Relaxed structures: GaAl3O6

One point defect at a time was put into GaAl3O6: Ga-on-Al antisite (site 2 of 3); Al vacancy (site 3 of 3). The perfect cell has 70 atoms. Its lattice was held, and the atoms relaxed.

A neutral Ga-on-Al antisite (site 2 of 3) in GaAl3O6 (R3), 70-atom cell, relaxed in PBE:
{"group": "R3", "cell": {"a": 12.887, "c": 13.244}, "sites": [["Al", "3a", 0, 0, 0.353], ["Al", "3a", 0, 0, 0.8487], ["Al", "9b", 0.0474, 0.8095, 0.8144], ["Al", "9b", 0.0476, 0.8098, 0.5154], ["Al", "9b", 0.0488, 0.8085, 0.0193], ["Al", "9b", 0.1417, 0.4271, 0.8495], ["Al", "9b", 0.1432, 0.4288, 0.3538], ["Al", "9b", 0.1432, 0.4288, 0.1481], ["Ga", "3a", 0, 0, 0.1424], ["Ga", "3a", 0, 0, 0.6412], ["Ga", "9b", 0.0482, 0.8097, 0.3084], ["Ga", "9b", 0.1432, 0.428, 0.6409], ["O", "9b", 0.0021, 0.6762, 0.4192], ["O", "9b", 0.016, 0.3392, 0.2501], ["O", "9b", 0.0363, 0.1291, 0.2522], ["O", "9b", 0.0397, 0.469, 0.42], ["O", "9b", 0.0425, 0.1534, 0.5832], ["O", "9b", 0.0491, 0.4847, 0.0866], ["O", "9b", 0.0553, 0.4747, 0.7533], ["O", "9b", 0.0633, 0.1477, 0.9172], ["O", "9b", 0.1315, 0.7458, 0.5825], ["O", "9b", 0.1336, 0.088, 0.7528], ["O", "9b", 0.1373, 0.7721, 0.9165], ["O", "9b", 0.1443, 0.1044, 0.42], ["O", "9b", 0.1569, 0.0977, 0.0849], ["O", "9b", 0.1587, 0.767, 0.25]]}

A neutral Al vacancy (site 3 of 3) in GaAl3O6 (R3), 70-atom cell, spin-polarized, relaxed in PBE:
{"group": "R3", "cell": {"a": 12.887, "c": 13.244}, "sites": [["Al", "3a", 0, 0, 0.1529], ["Al", "3a", 0, 0, 0.8487], ["Al", "9b", 0.0449, 0.8061, 0.5192], ["Al", "9b", 0.0472, 0.8101, 0.815], ["Al", "9b", 0.0477, 0.8082, 0.0201], ["Al", "9b", 0.1408, 0.4285, 0.1498], ["Al", "9b", 0.1421, 0.4243, 0.8466], ["Al", "9b", 0.1437, 0.4267, 0.3539], ["Ga", "3a", 0, 0, 0.6411], ["Ga", "9b", 0.0461, 0.8205, 0.3104], ["Ga", "9b", 0.1446, 0.4298, 0.6409], ["O", "9b", 0.0005, 0.6735, 0.4215], ["O", "9b", 0.0142, 0.339, 0.2494], ["O", "9b", 0.0389, 0.1338, 0.2371], ["O", "9b", 0.0402, 0.4695, 0.4191], ["O", "9b", 0.042, 0.1526, 0.5829], ["O", "9b", 0.0503, 0.486, 0.0868], ["O", "9b", 0.0537, 0.4732, 0.7513], ["O", "9b", 0.0636, 0.1483, 0.9158], ["O", "9b", 0.1321, 0.7459, 0.5832], ["O", "9b", 0.1336, 0.0877, 0.753], ["O", "9b", 0.1378, 0.772, 0.9172], ["O", "9b", 0.1516, 0.0946, 0.0837], ["O", "9b", 0.1565, 0.7695, 0.2542], ["O", "9b", 0.1596, 0.1155, 0.4233]]}
